Relaxed structures from a DFT study of interstitial W in Dy2O3 (Ia-3)

They can include metastable forms and reference structures, such as a clean host or a free molecule. Learned potentials proposed many of the starting structures, and made any amorphous part.

A periodic cell (Dy32O48W, charge +5, net moment 1 μB), relaxed in DD-RSH-CAM:
81
Lattice="0 0 -10.5989 0 10.5989 0 10.5989 0 0" pbc="T T T"
Dy 7.898 2.375 -10.569
Dy 5.278 5.325 -10.557
Dy 7.931 7.584 -10.56
Dy 2.649 8.277 -10.562
Dy 2.692 3.032 -10.521
Dy 0.005 5.354 -10.514
Dy 0.087 10.593 -10.488
Dy 5.253 10.596 -10.541
O 6.807 3.93 -9.571
O 9.086 9.269 -9.592
O 3.797 1.39 -9.538
O 1.494 6.694 -9.491
O 9.509 1.509 -9.203
O 1.038 3.812 -9.174
O 6.325 6.805 -9.198
O 4.221 9.111 -9.193
O 6.672 1.069 -9.096
O 3.916 4.277 -9.08
O 9.207 6.357 -9.072
O 1.343 9.601 -9.035
Dy 5.273 2.668 -8.303
Dy 10.575 7.913 -8.316
Dy 3.048 0.029 -7.963
Dy 7.57 5.359 -7.966
Dy 8.249 10.557 -8.004
Dy 2.325 5.322 -7.921
Dy 0.037 2.701 -7.601
Dy 5.282 7.961 -7.603
O 1.426 1.093 -6.83
O 9.173 4.225 -6.761
O 3.908 6.389 -6.776
O 6.651 9.587 -6.768
O 6.203 3.922 -6.744
O 9.503 9.073 -6.729
O 4.296 1.524 -6.624
O 0.991 6.845 -6.608
O 1.478 3.953 -6.304
O 6.791 6.704 -6.319
O 3.755 9.269 -6.276
O 9.267 1.306 -5.927
Dy 0.422 10.173 -5.648
Dy 7.711 3.198 -5.438
Dy 2.697 2.346 -5.314
Dy 0 5.349 -5.333
Dy 5.243 5.368 -5.288
Dy 2.688 7.554 -5.252
Dy 7.915 8.293 -5.316
Dy 5.25 10.557 -5.292
O 7.261 1.344 -4.202
O 3.807 3.927 -4.221
O 9.092 6.678 -4.194
O 1.572 9.143 -4.152
W 9.354 1.291 -4.048
O 0.73 1.351 -3.995
O 9.511 3.312 -3.962
O 9.29 9.871 -3.954
O 4.247 6.803 -3.887
O 6.338 9.104 -3.882
O 3.92 1.087 -3.773
O 6.673 4.267 -3.84
O 1.333 6.285 -3.758
Dy 5.292 2.691 -2.922
Dy 0.03 7.896 -2.931
Dy 3.033 5.326 -2.614
Dy 8.241 5.319 -2.581
Dy 2.316 10.574 -2.584
Dy 7.414 10.406 -2.485
Dy 5.244 7.912 -2.252
O 9.221 1.195 -2.146
Dy 0.225 2.906 -2.14
O 6.674 6.314 -1.481
O 3.897 9.565 -1.469
O 6.375 1.429 -1.372
O 4.293 3.792 -1.352
O 1.479 4.411 -1.348
O 9.538 6.79 -1.348
O 1.01 9.133 -1.321
O 1.451 1.433 -1.049
O 9.189 3.91 -1.048
O 3.804 6.686 -1.004
O 6.697 9.145 -0.918

A periodic cell (Dy32O48W, charge +4, net moment 2 μB), relaxed in DD-RSH-CAM:
81
Lattice="0 0 -10.5989 0 10.5989 0 10.5989 0 0" pbc="T T T"
O 3.814 1.384 -9.577
O 6.766 3.941 -9.63
O 1.534 6.658 -9.524
O 4.181 9.092 -9.27
O 8.774 9.152 -9.312
O 9.524 1.494 -9.227
O 1.073 3.785 -9.217
O 6.595 7.054 -9.172
O 6.641 1.112 -9.096
O 3.946 4.299 -9.139
O 1.339 9.603 -9.138
O 9.186 6.571 -8.894
Dy 5.247 2.673 -8.307
Dy 0.281 7.941 -8.229
Dy 2.977 0.051 -7.986
Dy 7.699 5.021 -7.999
W 7.959 7.943 -7.956
Dy 8.219 0.266 -7.913
Dy 2.341 5.236 -7.926
Dy 5.037 7.945 -7.683
Dy 0.071 2.615 -7.604
O 6.731 9.315 -7.018
O 1.372 0.989 -6.773
O 9.276 4.175 -6.816
O 3.979 6.283 -6.774
O 4.246 1.502 -6.695
O 6.393 3.794 -6.685
O 9.322 8.833 -6.74
O 7.143 6.734 -6.599
O 1.137 6.794 -6.642
O 3.784 9.228 -6.388
O 9.151 1.346 -6.282
O 1.504 3.904 -6.335
Dy 5.247 0.023 -5.303
Dy 2.65 2.293 -5.299
Dy 7.985 2.974 -5.26
Dy 5.299 5.223 -5.273
Dy 0.018 5.284 -5.297
Dy 0.04 0 -5.243
Dy 2.692 7.591 -5.242
Dy 7.93 8.24 -5.024
O 6.778 1.359 -4.316
O 3.84 3.918 -4.285
O 9.1 6.636 -4.189
O 1.519 9.205 -4.246
O 1.033 1.463 -3.929
O 9.578 3.801 -3.92
O 4.321 6.761 -3.944
O 6.283 9.14 -3.945
O 3.933 1.019 -3.833
O 6.696 4.232 -3.803
O 1.4 6.324 -3.816
O 9.24 9.52 -3.79
Dy 5.304 2.633 -3.005
Dy 0.061 7.916 -2.987
Dy 7.604 0.059 -2.68
Dy 3.008 5.288 -2.665
Dy 2.31 -0.001 -2.648
Dy 8.313 5.229 -2.633
Dy 0.014 2.654 -2.308
Dy 5.257 7.97 -2.326
O 9.22 1.055 -1.51
O 1.385 4.268 -1.48
O 6.677 6.366 -1.523
O 3.918 9.562 -1.497
O 6.339 1.486 -1.393
O 4.285 3.824 -1.384
O 9.634 6.746 -1.368
O 0.998 9.124 -1.369
O 3.799 6.681 -1.067
O 6.817 9.25 -1.124
O 1.478 1.369 -1.028
O 9.138 3.928 -0.997
Dy 7.988 7.646 -0.289
Dy 7.932 2.313 -0.052
Dy 5.278 5.287 -0.07
Dy 2.626 8.295 -0.071
Dy 5.3 0.003 -0.016
Dy 0.019 0.065 -0.04
Dy 2.669 2.994 -0.014
Dy 0.071 5.265 -0.01

A periodic cell (Dy32O48W, charge +3, net moment 3 μB), relaxed in DD-RSH-CAM:
81
Lattice="0 0 -10.5989 0 10.5989 0 10.5989 0 0" pbc="T T T"
O 3.814 1.381 -9.573
O 6.772 3.922 -9.611
O 1.527 6.665 -9.535
O 8.964 9.162 -9.352
O 4.213 9.087 -9.263
O 9.537 1.512 -9.234
O 1.062 3.796 -9.22
O 6.563 6.938 -9.175
O 6.653 1.09 -9.099
O 3.944 4.293 -9.128
O 1.381 9.598 -9.145
O 9.178 6.547 -8.962
Dy 5.255 2.662 -8.309
Dy 0.243 7.968 -8.256
Dy 2.99 0.036 -7.978
Dy 7.657 5.062 -7.981
W 7.958 7.943 -7.956
Dy 8.261 0.225 -7.931
Dy 2.328 5.251 -7.934
Dy 5.075 7.918 -7.656
Dy 0.063 2.625 -7.603
O 6.739 9.339 -6.95
O 1.375 0.995 -6.783
O 9.264 4.197 -6.813
O 3.938 6.288 -6.767
O 4.256 1.492 -6.691
O 6.38 3.775 -6.678
O 9.354 8.948 -6.736
O 6.953 6.724 -6.56
O 1.105 6.799 -6.649
O 3.792 9.221 -6.377
O 9.145 1.365 -6.301
O 1.504 3.907 -6.339
Dy 5.274 0.006 -5.314
Dy 2.655 2.291 -5.301
Dy 7.982 2.976 -5.262
Dy 0.015 5.287 -5.3
Dy 5.317 5.258 -5.294
Dy 2.676 7.592 -5.252
Dy 0.021 10.585 -5.272
Dy 7.934 8.244 -5.074
O 6.786 1.359 -4.307
O 3.838 3.922 -4.283
O 1.507 9.209 -4.253
O 9.102 6.636 -4.209
O 1.032 1.465 -3.935
O 9.577 3.799 -3.919
O 4.309 6.77 -3.942
O 6.304 9.131 -3.935
O 3.938 1.018 -3.835
O 6.694 4.241 -3.809
O 1.397 6.325 -3.812
O 9.238 9.521 -3.788
Dy 5.305 2.64 -3.009
Dy 0.053 7.92 -2.988
Dy 2.307 -0.001 -2.653
Dy 7.607 0.049 -2.675
Dy 3.011 5.288 -2.659
Dy 8.31 5.239 -2.638
Dy 0.013 2.647 -2.304
Dy 5.265 7.966 -2.325
O 9.224 1.046 -1.504
O 1.38 4.27 -1.478
O 6.68 6.365 -1.524
O 3.922 9.561 -1.501
O 6.34 1.488 -1.394
O 4.286 3.822 -1.378
O 9.613 6.755 -1.378
O 1.01 9.116 -1.371
O 3.811 6.677 -1.06
O 6.815 9.25 -1.104
O 1.48 1.365 -1.03
O 9.131 3.928 -1.006
Dy 7.983 7.642 -0.239
Dy 7.935 2.311 -0.051
Dy 2.642 8.294 -0.061
Dy 0.001 0.03 -0.018
Dy 5.303 0 -0.012
Dy 2.663 2.997 -0.012
Dy 0.045 5.282 0.001
Dy 5.297 5.301 -0.041

A periodic cell (Dy32O48W, charge +2, net moment 2 μB), relaxed in DD-RSH-CAM:
81
Lattice="0 0 -10.5989 0 10.5989 0 10.5989 0 0" pbc="T T T"
Dy 0.015 5.301 -10.58
O 3.804 1.385 -9.566
O 6.763 3.918 -9.597
O 1.52 6.673 -9.533
O 9.03 9.193 -9.374
O 4.216 9.09 -9.257
O 9.537 1.53 -9.234
O 1.048 3.806 -9.212
O 6.5 6.869 -9.165
O 6.649 1.086 -9.104
O 3.93 4.288 -9.111
O 1.391 9.602 -9.144
O 9.183 6.519 -8.976
Dy 5.256 2.659 -8.302
Dy 0.211 7.985 -8.255
Dy 2.988 0.033 -7.969
Dy 7.628 5.094 -7.963
Dy 8.27 0.203 -7.934
Dy 2.31 5.264 -7.928
W 7.949 7.948 -7.949
Dy 0.043 2.638 -7.595
Dy 5.088 7.911 -7.642
O 6.715 9.377 -6.921
O 1.369 1.009 -6.786
O 9.249 4.211 -6.793
O 3.907 6.294 -6.753
O 4.25 1.491 -6.685
O 6.361 3.767 -6.663
O 9.398 9.027 -6.731
O 1.083 6.806 -6.64
O 6.867 6.703 -6.523
O 3.778 9.223 -6.364
O 9.134 1.379 -6.3
O 1.494 3.912 -6.331
Dy 2.649 2.293 -5.295
Dy 7.969 2.982 -5.257
Dy 0.002 5.294 -5.289
Dy 5.315 5.278 -5.294
Dy 0.001 10.579 -5.282
Dy 5.284 10.595 -5.317
Dy 2.659 7.596 -5.246
Dy 7.937 8.246 -5.15
O 6.781 1.361 -4.293
O 3.823 3.926 -4.272
O 9.097 6.643 -4.215
O 1.493 9.215 -4.247
O 1.025 1.475 -3.931
O 9.565 3.805 -3.907
O 4.289 6.776 -3.929
O 6.306 9.125 -3.935
O 3.932 1.018 -3.831
O 6.682 4.248 -3.799
O 1.383 6.333 -3.796
O 9.231 9.534 -3.786
Dy 5.294 2.644 -3.004
Dy 0.025 7.931 -2.978
Dy 2.296 0.005 -2.65
Dy 7.6 0.031 -2.671
Dy 3.003 5.292 -2.648
Dy 8.297 5.266 -2.627
Dy 0.004 2.653 -2.294
Dy 5.274 7.965 -2.32
O 9.215 1.05 -1.5
O 1.366 4.279 -1.467
O 6.666 6.362 -1.512
O 3.916 9.563 -1.502
O 6.333 1.492 -1.391
O 4.274 3.822 -1.368
O 9.591 6.771 -1.363
O 1.009 9.12 -1.369
O 3.806 6.681 -1.051
O 6.8 9.252 -1.084
O 1.475 1.371 -1.026
O 9.116 3.936 -1.005
Dy 7.96 7.65 -0.148
Dy 2.639 8.3 -0.053
Dy 5.296 0.003 -0.009
Dy 10.582 0.019 -0.004
Dy 7.928 2.315 -0.042
Dy 2.649 3.004 -0.003
Dy 5.298 5.317 -0.017

A periodic cell (Dy32O48W, charge +1, net moment 1 μB), relaxed in DD-RSH-CAM:
81
Lattice="0 0 -10.5989 0 10.5989 0 10.5989 0 0" pbc="T T T"
Dy 5.307 5.326 -10.598
Dy 10.597 5.307 -10.572
Dy 10.572 10.597 -10.589
O 3.802 1.384 -9.561
O 6.763 3.912 -9.595
O 1.524 6.663 -9.544
O 9.055 9.193 -9.421
O 4.222 9.104 -9.251
O 9.545 1.524 -9.234
O 1.051 3.803 -9.216
O 6.476 6.84 -9.193
O 6.646 1.077 -9.105
O 3.928 4.278 -9.113
O 9.193 6.475 -9.054
O 1.385 9.594 -9.133
Dy 5.269 2.659 -8.299
Dy 0.144 7.964 -8.262
Dy 2.984 0.022 -7.963
Dy 7.635 5.152 -7.965
Dy 8.262 0.145 -7.932
Dy 2.315 5.275 -7.934
W 7.949 7.948 -7.949
Dy 0.029 2.638 -7.598
Dy 5.154 7.932 -7.635
O 1.37 1.019 -6.784
O 9.251 4.22 -6.792
O 3.914 6.302 -6.764
O 6.704 9.421 -6.843
O 4.248 1.494 -6.681
O 6.353 3.773 -6.663
O 9.421 9.056 -6.704
O 1.076 6.792 -6.646
O 6.842 6.703 -6.476
O 3.774 9.233 -6.353
O 9.135 1.385 -6.302
O 1.497 3.913 -6.336
Dy 2.648 2.297 -5.295
Dy 7.962 2.984 -5.277
Dy 0.002 5.296 -5.296
Dy 5.325 5.298 -5.308
Dy 2.659 7.597 -5.27
Dy 5.3 10.589 -5.326
Dy 10.591 10.57 -5.299
Dy 7.932 8.262 -5.154
O 6.785 1.369 -4.278
O 3.826 3.93 -4.272
O 9.104 6.646 -4.221
O 1.497 9.216 -4.247
O 1.027 1.471 -3.93
O 9.561 3.799 -3.914
O 4.279 6.784 -3.928
O 6.303 9.134 -3.913
O 3.93 1.025 -3.826
O 6.68 4.247 -3.802
O 1.384 6.336 -3.801
O 9.233 9.544 -3.774
Dy 5.294 2.647 -3.001
Dy 0.022 7.934 -2.984
Dy 7.598 0.027 -2.659
Dy 3.001 5.294 -2.651
Dy 2.298 0.003 -2.647
Dy 8.3 5.27 -2.639
Dy 0.005 2.65 -2.297
Dy 5.277 7.962 -2.314
O 9.217 1.05 -1.496
O 1.368 4.272 -1.472
O 6.664 6.352 -1.524
O 3.914 9.56 -1.497
O 6.336 1.498 -1.385
O 4.271 3.826 -1.368
O 9.594 6.762 -1.385
O 1.02 9.111 -1.37
O 3.801 6.68 -1.051
O 6.793 9.25 -1.077
O 1.473 1.367 -1.026
O 9.113 3.928 -1.02
Dy 7.965 7.634 -0.143
Dy 5.297 0.001 -0.002
Dy 7.935 2.313 -0.022
Dy 2.65 2.999 -0.003
Dy 2.639 8.299 -0.028

A periodic cell (Dy32O48W), relaxed in DD-RSH-CAM:
81
Lattice="0 0 -10.5989 0 10.5989 0 10.5989 0 0" pbc="T T T"
Dy 5.317 5.318 -10.587
Dy 10.586 5.317 -10.577
Dy 5.311 10.586 -10.586
Dy 10.579 10.586 -10.58
O 3.803 1.385 -9.559
O 6.778 3.91 -9.586
O 1.521 6.654 -9.546
O 9.12 9.184 -9.449
O 4.202 9.112 -9.256
O 9.546 1.52 -9.244
O 1.044 3.8 -9.221
O 6.448 6.776 -9.184
O 6.641 1.095 -9.112
O 3.927 4.27 -9.112
O 9.184 6.449 -9.118
O 1.388 9.585 -9.119
Dy 5.278 2.666 -8.295
Dy 0.108 7.933 -8.247
Dy 2.982 0.023 -7.962
Dy 8.248 0.106 -7.963
W 7.946 7.95 -7.951
Dy 7.65 5.191 -7.934
Dy 2.316 5.274 -7.935
Dy 0.021 2.631 -7.602
Dy 5.192 7.963 -7.65
O 1.371 1.027 -6.785
O 9.256 4.201 -6.785
O 3.911 6.311 -6.779
O 6.713 9.448 -6.777
O 4.254 1.497 -6.676
O 6.351 3.777 -6.653
O 9.447 9.118 -6.714
O 1.097 6.784 -6.641
O 6.779 6.713 -6.45
O 3.778 9.242 -6.351
O 9.119 1.387 -6.312
O 1.496 3.912 -6.338
Dy 2.651 2.297 -5.294
Dy 7.962 2.982 -5.275
Dy 5.32 5.311 -5.317
Dy 10.586 5.31 -5.311
Dy 2.667 7.601 -5.277
Dy 5.31 10.58 -5.319
Dy 10.58 10.576 -5.311
Dy 7.963 8.247 -5.19
O 6.786 1.371 -4.271
O 3.816 3.93 -4.267
O 1.499 9.22 -4.254
O 9.113 6.64 -4.202
O 1.032 1.481 -3.93
O 9.56 3.802 -3.913
O 4.271 6.785 -3.927
O 6.312 9.119 -3.91
O 3.93 1.031 -3.815
O 6.676 4.254 -3.8
O 1.386 6.337 -3.803
O 9.244 9.546 -3.777
Dy 5.295 2.65 -3
Dy 0.024 7.934 -2.982
Dy 2.298 0.003 -2.651
Dy 7.602 0.02 -2.666
Dy 3 5.294 -2.647
Dy 8.295 5.277 -2.632
Dy 0.004 2.647 -2.298
Dy 5.274 7.962 -2.316
O 9.221 1.043 -1.498
O 1.368 4.266 -1.482
O 6.654 6.351 -1.52
O 3.913 9.558 -1.495
O 6.338 1.495 -1.385
O 4.266 3.815 -1.368
O 9.585 6.777 -1.387
O 1.027 9.111 -1.371
O 6.785 9.255 -1.095
O 1.483 1.368 -1.032
O 9.112 3.927 -1.027
O 3.8 6.676 -1.044
Dy 7.934 7.649 -0.106
Dy 7.935 2.316 -0.024
Dy 2.647 3 -0.004
Dy 2.632 8.295 -0.021

A periodic cell (Dy32O48W, charge +5, atomic moments summing to 0.9 μB), relaxed in r2SCAN:
81
Lattice="0 0 -10.5989 0 10.5989 0 10.5989 0 0" pbc="T T T"
Dy 7.918 7.591 -10.577
O 3.304 1.34 -9.517
O 6.791 3.953 -9.542
O 1.506 6.691 -9.516
O 9.072 9.176 -9.5
W 1.266 1.24 -9.365
O 9.847 1.369 -9.276
O 1.167 3.201 -9.228
O 3.913 4.259 -9.183
O 6.364 6.825 -9.207
O 4.237 9.141 -9.178
O 1.323 9.914 -9.24
O 6.673 1.101 -9.093
O 9.263 6.311 -9.082
Dy 5.325 2.722 -8.243
Dy 10.56 7.892 -8.248
Dy 2.369 5.334 -7.897
Dy 7.587 5.334 -7.93
Dy 8.289 10.583 -7.908
Dy 3.2 10.452 -7.719
Dy 5.362 7.925 -7.572
Dy 10.414 2.825 -7.409
O 1.351 1.094 -7.272
O 3.931 6.324 -6.806
O 6.705 9.576 -6.791
O 4.267 1.456 -6.678
O 6.313 3.817 -6.673
O 9.145 4.384 -6.688
O 1.065 6.803 -6.668
O 9.581 9.128 -6.649
O 1.433 3.929 -6.364
O 9.116 1.418 -6.333
O 6.803 6.697 -6.325
O 3.927 9.152 -6.205
Dy 2.696 2.374 -5.287
Dy 5.323 5.338 -5.279
Dy 2.672 7.592 -5.276
Dy 7.96 8.29 -5.28
Dy 5.37 0.009 -5.245
Dy 7.908 3.046 -5.243
Dy 10.594 5.361 -5.249
Dy 10.558 10.594 -5.247
O 3.795 3.945 -4.293
O 1.529 9.27 -4.296
O 6.802 1.41 -4.242
O 9.116 6.707 -4.218
O 1.085 1.525 -3.927
O 9.56 3.831 -3.898
O 4.279 6.815 -3.917
O 6.39 9.127 -3.909
O 3.933 1.074 -3.812
O 6.683 4.292 -3.804
O 1.391 6.364 -3.798
O 9.27 9.62 -3.763
Dy 5.319 2.684 -3.026
Dy 0.029 7.939 -3.038
Dy 7.567 0.043 -2.683
Dy 8.273 5.34 -2.651
Dy 3.034 5.377 -2.695
Dy 2.347 10.586 -2.707
Dy 10.572 2.719 -2.322
Dy 5.324 7.975 -2.328
O 9.151 1.145 -1.567
O 4.408 3.953 -1.472
O 1.427 4.259 -1.454
O 6.695 6.408 -1.491
O 3.953 9.59 -1.484
O 1.096 9.072 -1.425
O 6.293 1.544 -1.34
O 9.6 6.857 -1.344
O 9.123 3.977 -1.021
O 3.817 6.722 -1.04
O 6.836 9.288 -0.993
O 1.371 1.319 -0.754
Dy 10.192 10.26 -0.406
Dy 2.891 3.175 -0.213
Dy 10.576 5.403 -0.081
Dy 7.891 2.365 -0.03
Dy 5.357 5.386 -0.005
Dy 2.705 8.294 -0.039
Dy 5.35 10.567 -0.015
